Crystal record: Hf3ZrTi2C3N3 (P31m)

This crystal was built from HfZrCN (P3m1; itself made from ZrN by substitution) by replacing 66.7% of the Zr by Ti in an ordered pattern.

Method
The geometry is from PBEsol (VASP, 520 eV cutoff) under symmetry constraints. Values from the machine-learned potential PET-OMAD-S follow a separate relaxation.

Computing times, on virtual CPUs of a shared server
Method | k-points | One run
PBEsol (VASP) | 6×7×7 | 5.3 min on 1 CPU
PET-OMAD-S | n/a | under 1 s on 1 CPU
One run is the wall time to compute the 12-atom cell from scratch, at fixed geometry with those k-points, plus any analysis of its bands, orbitals and charges, which differs between methods.

The density of states is a broadened average over interpolated bands, and can be 20% or more from the value at the Fermi level itself. The formation energy's elemental references include diamond-cubic C.

Properties
Property | PBEsol | PET-OMAD-S
Formation energy (eV/atom) | −1.279 | −1.284
Volume per atom (Å³) | 11.23 | 11.21
Bulk modulus (GPa) | n/a | 228
Density of states within 0.4 eV of E_F (states/eV per atom) | 0.35 | n/a

It has no band gap in PBEsol.

Stability
At 0 K, PET-OMAD-S finds no imaginary vibration at the zone centre. Its PBEsol energy of mixing from HfZrCN and HfTiCN in the P3m1 structure is +15 meV/atom.

Structure
data_Hf3ZrTi2C3N3
_symmetry_space_group_name_H-M 'P31m'
_symmetry_Int_Tables_number 157
_cell_length_a 5.393
_cell_length_b 5.393
_cell_length_c 5.351
_cell_angle_alpha 90
_cell_angle_beta 90
_cell_angle_gamma 120
loop_
_atom_site_label
_atom_site_fract_x
_atom_site_fract_y
_atom_site_fract_z
C1 0 0.342 0.0079
N1 0 0.3413 0.4961
Ti1 0.3333 0.6667 0.2403
Zr1 0 0 0.2514
Hf1 0 0.6667 0.7519